Crystal record: K6OSeI2 (Fm-3m)

This crystal was modelled from Na6OSeI2 (Fm-3m) by replacing Na by K.

Structure relaxed by HSE06 in the program VASP. Relaxed separately: r2SCAN (VASP) and the machine-learned potential SevenNet-l3i5.

Computing times, on virtual CPUs of a shared Intel Xeon server
Method | k-points | One run
HSE06 (VASP) | 3×3×3 | 5.3 min on 16 CPUs
r2SCAN (VASP) | 4×4×4 | 3.3 min on 2 CPUs
LAK (VASP) | 4×4×4 | 8.1 min on 1 CPU
TPSSh (VASP) | 2×2×2 | 3.7 min on 2 CPUs
SevenNet-l3i5 | n/a | under 1 s on 1 CPU
One run is the wall time to compute the 10-atom cell from scratch, at fixed geometry with those k-points, plus any analysis of its bands, orbitals and charges, which differs between methods. Semilocal runs correct the energies, forces and stresses of HSE06 (VASP) for a coarse k-mesh, and a single run's time leaves them out.

A machine-learned potential finds that this structure, once disturbed, distorts and gains at least 9 meV per atom. Spin-orbit coupling is left out of the properties listed below, though the crystal holds I. The formation energy's elemental references include the I2 molecule. The HSE06 k-mesh is coarse, which can put its gap about 0.05 eV off.

data_K6OSeI2
_symmetry_space_group_name_H-M 'Fm-3m'
_symmetry_Int_Tables_number 225
_cell_length_a 11.478
_cell_length_b 11.478
_cell_length_c 11.478
_cell_angle_alpha 90
_cell_angle_beta 90
_cell_angle_gamma 90
loop_
_atom_site_label
_atom_site_fract_x
_atom_site_fract_y
_atom_site_fract_z
O1 0 0 0
K1 0 0 0.2291
Se1 0 0 0.5
I1 0.25 0.25 0.25

K has 4 I at 4.07, 1 O at 2.63 and 1 Se at 3.11 Å.

Property | Method and value
Band gap (eV) | HSE06 gives 2.37, r2SCAN gives 1.80
Formation energy (eV/atom) | HSE06 gives −1.307, r2SCAN gives −1.439, SevenNet-l3i5 gives −1.264
Volume per atom (Å³) | HSE06 gives 37.80, r2SCAN gives 37.17, SevenNet-l3i5 gives 38.86
Bulk modulus (GPa) | SevenNet-l3i5 gives 19
Harmonic-mean electron mass (m_e) | r2SCAN gives 0.348
Harmonic-mean hole mass (m_e) | r2SCAN gives 1.25

In HSE06 the gap is direct; the valence edge is mainly O p and Se p. Local-orbital LDA in the program SIESTA disagrees on the volume per atom, giving 33.71 Å³. MN12-L in the program VASP has no result, as it failed a test of convergence.

At 0 K, PBEsol in the program VASP finds it unstable, with imaginary vibration at the zone centre (down to 39i cm⁻¹).